Relaxed structures: LiAlW2O8

In LiAlW2O8, a fraction x of the Al atoms was replaced by In. Every composition used one cell of 24 atoms with 2 of these sites, and the atoms and the lattice relaxed.

LiInW2O8 (P2), relaxed in PBE (Quantum ESPRESSO):
{"group": "P2", "cell": {"a": 4.867, "b": 5.905, "c": 5.012, "beta": 90.8}, "sites": [["In", "1d", 0.5, 0.6661, 0.5], ["Li", "1c", 0.5, 0.2811, 0], ["O", "2e", 0.2007, 0.1042, 0.1917], ["O", "2e", 0.2196, 0.8982, 0.6874], ["O", "2e", 0.2465, 0.6388, 0.1473], ["O", "2e", 0.2522, 0.3755, 0.6461], ["W", "1a", 0, 0.8333, 0], ["W", "1b", 0, 0.1862, 0.5]]}
